Relaxed structures: YCo2P2

In YCo2P2, one Co atom in 16 (4-fold site) was replaced by Zn or Ru. All runs used one cell of 40 atoms, in which the atoms and the lattice relaxed.

Zn substituting for Co (4-fold site) in YCo2P2 (P4/nmm), 1 in 16, spin-polarized, relaxed in r2SCAN:
{"group": "I-4m2", "cell": {"a": 7.838, "c": 18.084}, "sites": [["Co", "2b", 0, 0, 0.5], ["Co", "4f", 0, 0.5, 0.5004], ["Co", "8g", 0.2495, 0.2495, 0], ["Co", "8i", 0, 0.2499, 0.6936], ["Co", "8i", 0, 0.2501, 0.1948], ["P", "2c", 0, 0.5, 0.25], ["P", "2d", 0, 0.5, 0.75], ["P", "4e", 0, 0, 0.2506], ["P", "8h", 0.2492, 0.2508, 0.75], ["P", "8i", 0, 0.2506, 0.5665], ["P", "8i", 0, 0.2638, 0.0708], ["Y", "8i", 0, 0.2475, 0.3723], ["Y", "8i", 0, 0.2538, 0.8708], ["Zn", "2a", 0, 0, 0]]}

Zn substituting for Co (4-fold site) in YCo2P2 (P4/nmm), 1 in 16, spin-polarized, relaxed in PBEsol:
{"group": "I-4m2", "cell": {"a": 7.757, "c": 18.003}, "sites": [["Co", "2b", 0, 0, 0.5], ["Co", "4f", 0, 0.5, 0.5007], ["Co", "8g", 0.2478, 0.2478, 0.5], ["Co", "8i", 0, 0.2499, 0.6926], ["Co", "8i", 0, 0.2502, 0.1937], ["P", "2c", 0, 0.5, 0.25], ["P", "2d", 0, 0.5, 0.75], ["P", "4e", 0, 0, 0.2505], ["P", "8h", 0.2493, 0.2507, 0.75], ["P", "8i", 0, 0.2498, 0.567], ["P", "8i", 0, 0.2626, 0.07], ["Y", "8i", 0, 0.2483, 0.3719], ["Y", "8i", 0, 0.2518, 0.871], ["Zn", "2a", 0, 0, 0]]}

Ru substituting for Co (4-fold site) in YCo2P2 (P4/nmm), 1 in 16, spin-polarized, relaxed in r2SCAN (doubtful):
{"group": "I-4m2", "cell": {"a": 7.822, "c": 18.063}, "sites": [["Co", "2b", 0, 0, 0.5], ["Co", "4f", 0, 0.5, 0], ["Co", "8g", 0.2476, 0.2476, 0.5], ["Co", "8i", 0, 0.2495, 0.6941], ["Co", "8i", 0, 0.2507, 0.1932], ["P", "2c", 0, 0.5, 0.25], ["P", "2d", 0, 0.5, 0.75], ["P", "4e", 0, 0, 0.2491], ["P", "8h", 0.2495, 0.2505, 0.25], ["P", "8i", 0, 0.2516, 0.5678], ["P", "8i", 0, 0.2578, 0.0677], ["Ru", "2a", 0, 0, 0], ["Y", "8i", 0, 0.2484, 0.3716], ["Y", "8i", 0, 0.2523, 0.871]]}

Ru substituting for Co (4-fold site) in YCo2P2 (P4/nmm), 1 in 16, spin-polarized, relaxed in PBEsol:
{"group": "I-4m2", "cell": {"a": 7.732, "c": 18.05}, "sites": [["Co", "2b", 0, 0, 0.5], ["Co", "4f", 0, 0.5, 0.5001], ["Co", "8g", 0.2478, 0.2478, 0.5], ["Co", "8i", 0, 0.2495, 0.6931], ["Co", "8i", 0, 0.2505, 0.1925], ["P", "2c", 0, 0.5, 0.25], ["P", "2d", 0, 0.5, 0.75], ["P", "4e", 0, 0, 0.2493], ["P", "8h", 0.2497, 0.2503, 0.25], ["P", "8i", 0, 0.2502, 0.5683], ["P", "8i", 0, 0.2574, 0.0686], ["Ru", "2a", 0, 0, 0], ["Y", "8i", 0, 0.2482, 0.3717], ["Y", "8i", 0, 0.2522, 0.8708]]}
